Computed properties of Rb3FeCl6 (Fm-3m)

This crystal was built from Rb3FeF6 (Fm-3m) by replacing F by Cl.

Structure relaxed by r2SCAN in our DFT code. Also run on that structure: the hybrid HSE06 (VASP) and PBEsol+SOC (VASP). Relaxed separately: PBEsol (our DFT code).

Computing times, on virtual CPUs of a shared AMD EPYC server
Method | k-points | One run
r2SCAN (our DFT code) | 5×5×5 | 72 s on 1 CPU
r2SCAN (GPAW) | 5×5×5 | not given
PBEsol (our DFT code) | 5×5×5 | 41 s on 1 CPU
PBEsol+SOC (VASP) | 5×5×5 | not given
LAK (VASP) | 5×5×5 | not given
HSE12 (our DFT code) | 3×3×3 | 62 s on 2 CPUs
HSE06 (VASP) | 3×3×3 | not given
One run is the wall time to compute the 10-atom cell from scratch, at fixed geometry with those k-points, plus any analysis of its bands, orbitals and charges, which differs between methods.

A machine-learned potential finds that this structure, once disturbed, distorts and gains at least 37 meV per atom. Bulk Rb3FeCl6 was computed with parallel spins. At its relaxed geometry under PBEsol, the lower of two antiparallel starts ends within 15 meV per magnetic atom, so the true order is left open.

{"space_group": "Fm-3m (No. 225)", "abc_angstrom": [10.863, 10.863, 10.863], "angles": [90, 90, 90], "sites": [["Cl", "24e", 0, 0, 0.2805], ["Fe", "4b", 0, 0, 0.5], ["Rb", "4a", 0, 0, 0], ["Rb", "8c", 0.25, 0.25, 0.25]]}

Fe has 6 Cl at 2.38 Å.

Property | Method and value
Band gap (eV) | r2SCAN gives 1.67, HSE06 gives 3.22, PBEsol gives 0.65, PBEsol+SOC gives 0.64
Formation energy (eV/atom) | r2SCAN gives −1.787, PBEsol gives −1.498
Spin moment per atom (μB) | r2SCAN gives 0.50, HSE06 gives 0.50, PBEsol gives 0.50, PBEsol+SOC gives 0.50
Volume per atom (Å³) | r2SCAN gives 32.05, PBEsol gives 31.21
Harmonic-mean hole mass (m_e) | r2SCAN gives 1.40, PBEsol gives 1.31
Highest TO phonon at Γ (cm⁻¹) | PBEsol gives 298

In r2SCAN the conduction edge is mainly Fe d. PBEsol+DMFT in the program w2dynamics has no result, as it moved more charge than its fixed density allows.

At 0 K, PBEsol finds it unstable against strain.